Relaxed structures from a DFT study of interstitial Cl in LiTaO3 (R3c)

They can include metastable forms and reference structures, such as a clean host or a free molecule. Learned potentials proposed many of the starting structures, and made any amorphous part.

A periodic cell (ClLi16O48Ta16, charge +2, atomic moments summing to 0.9 μB), relaxed in r2SCAN:
81
Lattice="5.1374 -8.8982 0 -5.1374 -8.8982 0 -5.1374 -2.9661 -9.201" pbc="T T T"
Li -7.618 -7.411 -9.173
Ta -5.045 -14.843 -8.608
Ta -7.736 -10.324 -8.586
Ta -2.522 -10.354 -8.518
Ta -5.094 -5.938 -8.417
O -4.191 -19.484 -7.582
O -6.722 -14.927 -7.552
O -4.439 -13.287 -7.622
O -6.748 -11.723 -7.601
O -4.237 -10.551 -7.624
O -7.054 -8.841 -7.557
O -4.11 -16.126 -7.527
O -1.61 -15.011 -7.494
O -1.54 -11.66 -7.507
O -1.899 -8.803 -7.545
O -4.095 -7.248 -7.458
O -4.435 -4.385 -7.52
Li -5.084 -17.815 -6.864
Li -7.724 -13.28 -6.888
Li -2.54 -13.328 -6.883
Li -5.165 -8.853 -6.945
Ta -5.211 -11.877 -6.466
Ta -2.385 -7.246 -6.329
Ta -2.551 -16.317 -6.196
Ta 0.056 -11.867 -6.221
O -3.536 -12.204 -5.299
O -0.388 -10.287 -5.254
O -5.992 -7.666 -5.254
O -3.493 -17.609 -5.191
O -3.171 -14.791 -5.214
O -6.088 -13.115 -5.245
O -0.973 -13.142 -5.211
O -5.649 -10.374 -5.226
Cl -2.83 -10.232 -5.206
O -3.446 -8.691 -5.156
O -0.866 -7.612 -5.242
O -3.153 -5.877 -5.231
O -3.429 -3.177 -5.247
Li -5.084 -5.943 -4.657
Li -5.089 -14.8 -4.596
Li -7.706 -10.384 -4.647
Ta -2.508 -13.367 -3.888
Li -5.072 -11.846 -3.896
Ta 0.042 -8.88 -3.861
Ta -2.547 -4.43 -3.897
Ta -5.217 -8.884 -3.839
O -1.79 -2.896 -2.954
O -1.683 -17.948 -2.913
O -1.544 -14.695 -2.927
O 0.951 -13.53 -2.939
O -4.221 -13.442 -2.948
O -1.92 -11.848 -2.899
O 1.047 -10.211 -2.902
O -1.578 -9.076 -2.883
O -4.462 -7.367 -2.949
O 0.693 -7.319 -2.941
O -1.525 -5.739 -2.942
O -4.262 -10.256 -2.844
Li 0.002 -11.83 -2.383
Li -2.522 -7.407 -2.358
Li 2.55 -7.379 -2.255
Li 0.014 -2.948 -1.825
Ta 0.02 -14.832 -1.629
Ta -2.56 -10.376 -1.635
Ta 2.612 -10.377 -1.588
Ta 0.031 -5.908 -1.614
O 1.623 -11.744 -0.663
O -0.902 -10.604 -0.667
O -3.188 -8.819 -0.685
O -0.974 -7.216 -0.655
O -3.459 -6.089 -0.661
O 1.694 -6.127 -0.667
O -0.964 -16.141 -0.629
O -0.626 -13.308 -0.64
O -3.549 -11.668 -0.588
O 1.98 -8.85 -0.632
O -0.577 -4.382 -0.593
O -0.913 -1.696 -0.581
Li -2.554 -13.331 -0.157
Li 0.026 -8.878 -0.241
Li -5.094 -8.904 -0.002

A periodic cell (ClLi16O48Ta16, atomic moments summing to 0.9 μB), relaxed in r2SCAN:
81
Lattice="5.1374 -8.8982 0 -5.1374 -8.8982 0 -5.1374 -2.9661 -9.201" pbc="T T T"
Li -0.036 -11.852 -9.161
Li -5.171 -11.847 -9.173
Ta -5.171 -14.812 -8.455
Ta -7.715 -10.398 -8.452
Ta -2.571 -10.386 -8.498
Ta -5.187 -5.971 -8.506
O -4.168 -16.15 -7.524
O -1.685 -15.056 -7.537
O -6.813 -15.012 -7.49
O -4.478 -13.3 -7.512
O -6.673 -11.75 -7.53
O -1.55 -11.681 -7.549
O -4.228 -10.573 -7.525
O -7.058 -8.883 -7.489
O -1.936 -8.841 -7.537
O -4.164 -7.264 -7.504
O -4.537 -4.455 -7.546
O -4.218 -19.538 -7.444
Li -5.142 -17.819 -6.927
Li -2.551 -13.33 -6.874
Li -5.163 -8.893 -6.867
Li -2.608 -4.417 -6.914
Ta -2.616 -16.326 -6.213
Ta 0.029 -11.888 -6.191
Ta -5.127 -11.835 -6.203
Ta -2.585 -7.434 -6.199
O -1.134 -13.245 -5.38
O -3.375 -3.231 -5.385
O -3.595 -17.658 -5.246
O -3.258 -14.815 -5.215
O -6.084 -13.205 -5.205
O -3.51 -12.052 -5.216
O -0.636 -10.404 -5.172
O -5.787 -10.323 -5.223
O -3.579 -8.737 -5.208
O -0.928 -7.658 -5.249
O -6.086 -7.624 -5.243
O -3.217 -5.912 -5.17
Li -5.186 -5.975 -4.906
Li 0.006 -5.977 -4.609
Li -2.585 -1.525 -4.618
Li -2.566 -10.408 -4.534
Ta -2.616 -13.366 -3.891
Ta -5.172 -8.861 -3.896
Ta -0.015 -8.885 -3.901
Ta -2.43 -4.488 -3.916
Cl 0.37 -12.936 -3.342
O -1.345 -5.887 -3.124
O -1.924 -2.879 -2.995
O -1.651 -17.961 -2.909
O -1.661 -14.678 -2.87
O -4.23 -13.523 -2.909
O -2.031 -11.796 -2.926
O -4.186 -10.174 -2.897
O 1.03 -10.161 -2.921
O -1.644 -9.117 -2.903
O 0.697 -7.412 -2.906
O -4.524 -7.31 -2.946
Li -2.544 -7.389 -2.367
Li 2.568 -7.411 -2.252
Li -0.018 -2.956 -2.276
O -3.31 -5.031 -2.12
Li -0.138 -11.361 -2.003
Ta -0.022 -14.823 -1.575
Ta -2.664 -10.373 -1.57
Ta 2.569 -10.359 -1.603
Ta 0.004 -5.951 -1.618
O -1.091 -7.227 -0.659
O -0.692 -4.427 -0.667
O -1.037 -16.153 -0.648
O -0.657 -13.289 -0.598
O -3.611 -11.741 -0.631
O 1.496 -11.618 -0.63
O -1.003 -10.557 -0.569
O -3.268 -8.877 -0.58
O 1.915 -8.84 -0.624
O 1.622 -6.135 -0.613
O -0.936 -1.709 -0.637
O -3.735 -6.289 -0.311
Li 2.453 -13.375 -0.212
Li 2.554 -4.456 -0.002

A periodic cell (ClLi16O48Ta16, atomic moments summing to 0.9 μB), relaxed in r2SCAN:
81
Lattice="5.1374 -8.8982 0 -5.1374 -8.8982 0 -5.1374 -2.9661 -9.201" pbc="T T T"
Li -7.676 -16.286 -9.16
Li -5.103 -11.842 -9.172
Ta -5.14 -14.829 -8.499
Ta -7.676 -10.367 -8.456
Ta -2.58 -10.373 -8.457
Ta -5.148 -5.874 -8.507
O -6.772 -15.058 -7.552
O -4.199 -19.458 -7.527
O -4.122 -16.146 -7.53
O -1.643 -15.006 -7.508
O -4.472 -13.296 -7.528
O -6.709 -11.712 -7.506
O -1.594 -11.687 -7.484
O -4.268 -10.587 -7.526
O -7.024 -8.838 -7.495
O -4.157 -7.186 -7.539
O -4.49 -4.359 -7.541
O -1.974 -8.825 -7.446
Li -5.159 -17.782 -6.929
Li -2.551 -13.325 -6.867
Li -5.09 -8.877 -6.911
Li -2.562 -4.471 -6.874
Ta -2.574 -16.296 -6.2
Ta -5.112 -11.892 -6.203
Ta 0.015 -11.822 -6.213
Ta -2.598 -7.432 -6.194
O -3.675 -8.804 -5.381
O -3.193 -5.741 -5.382
O -3.6 -17.615 -5.252
O -3.204 -14.776 -5.214
O -6.113 -13.179 -5.217
O -0.992 -13.166 -5.245
O -3.478 -12.066 -5.215
O -5.826 -10.377 -5.205
O -0.65 -10.302 -5.25
O -6.084 -7.602 -5.163
O -0.986 -7.593 -5.166
O -3.498 -3.115 -5.209
Li -5.147 -5.869 -4.905
Li 2.527 -10.364 -4.609
Li -2.594 -10.343 -4.617
Li -0.022 -5.92 -4.534
Ta -2.52 -13.34 -3.898
Ta -5.241 -9.004 -3.919
Ta 0.019 -8.896 -3.902
Ta -2.564 -4.407 -3.892
Cl -3.689 -7.209 -3.344
O -1.862 -18.134 -3.128
O -4.103 -10.238 -2.988
O -1.503 -14.666 -2.935
O -4.15 -13.533 -2.899
O 0.961 -13.47 -2.871
O -1.883 -11.831 -2.915
O 0.938 -10.241 -2.9
O -1.609 -9.156 -2.923
O 0.632 -7.363 -2.907
O -1.493 -5.687 -2.921
O -1.892 -2.924 -2.913
Li -2.559 -16.347 -2.368
Li -5.122 -11.855 -2.276
Li 0.004 -11.867 -2.252
O -5.275 -7.966 -2.122
Li -2.065 -7.546 -2.006
Ta 0.018 -14.82 -1.573
Ta -2.547 -10.399 -1.605
Ta 2.553 -10.382 -1.62
Ta 0.057 -5.859 -1.57
O 1.996 -8.789 -0.664
O -0.921 -1.634 -0.661
O -0.626 -13.272 -0.648
O -3.583 -11.684 -0.641
O 1.579 -11.686 -0.615
O -0.909 -10.582 -0.618
O -3.1 -8.832 -0.636
O -0.936 -7.203 -0.572
O -3.476 -6.128 -0.593
O 1.65 -6.073 -0.573
O -0.655 -4.349 -0.635
O -1.012 -15.868 -0.313
Li -5.101 -8.784 -0.214
Li 2.572 -13.33 -0.002
